Relaxed structures: Sn3S2Se4

In a sheet of Sn3S2Se4, a fraction x of the Se atoms was replaced by Te. Every composition used one cell of 9 atoms with 4 of these sites, and the atoms and the in-plane lattice relaxed.

A sheet of Sn3S2Se4, relaxed in PBEsol (VASP):
9
Lattice="6.4956 0 0 -3.2478 5.6254 0 0 0 16.2167" pbc="T T F"
Se 2.156 0 6.505
Se -1.078 1.867 6.505
Se 2.17 3.758 6.505
Sn 4.307 0 8.107
Sn 1.094 1.895 8.107
Sn -2.154 3.73 8.107
S 3.248 1.875 9.554
S 0 3.75 9.554
Se 0 0 9.711

A sheet of Sn3S2TeSe3, relaxed in PBEsol (VASP):
9
Lattice="6.5733 0.0001 0 -3.2865 5.6924 0 0 0 16.2749" pbc="T T F"
Te -1.091 1.889 6.324
Se 2.197 3.803 6.575
Se -1.105 5.691 6.575
Sn 1.139 1.918 8.161
Sn -2.194 3.8 8.164
Sn 1.056 5.665 8.161
S 3.299 1.898 9.597
S -0.006 3.784 9.597
Se -0.008 0.014 9.752

A sheet of Sn3S2Te2Se2, relaxed in PBEsol (VASP):
9
Lattice="6.6463 0 0 -3.3232 5.7565 0 0 0 16.3211" pbc="T T F"
Te 2.188 0 6.337
Se 5.549 1.897 6.581
Se 2.225 3.86 6.581
Sn 4.403 0 8.16
Sn 1.12 2.001 8.157
Sn 4.443 3.755 8.157
S 3.318 1.907 9.583
S -0.005 3.849 9.583
Te 0.02 0 9.972

A sheet of Sn3S2Te3Se, relaxed in PBEsol (VASP):
9
Lattice="6.7242 -0.0018 0 -3.3637 5.826 0 0 0 16.3674" pbc="T T F"
Te 2.213 0.003 6.398
Te 2.251 3.909 6.398
Se -1.108 1.919 6.644
Sn 4.435 0.034 8.21
Sn 1.113 2 8.21
Sn -2.19 3.793 8.206
S 3.348 1.939 9.624
S 0.007 3.895 9.624
Te -3.351 5.804 10.003

A sheet of Sn3S2Te4, relaxed in PBEsol (VASP):
9
Lattice="6.7326 0 0 -3.3663 5.8306 0 0 0 16.4136" pbc="T T F"
Te 2.221 0 6.404
Te -1.11 1.923 6.404
Te 2.256 3.907 6.404
Sn 4.418 0 8.287
Sn 1.157 2.004 8.287
Sn -2.209 3.826 8.287
S 3.366 1.944 9.689
S 0 3.887 9.689
Te 0 0 10.069
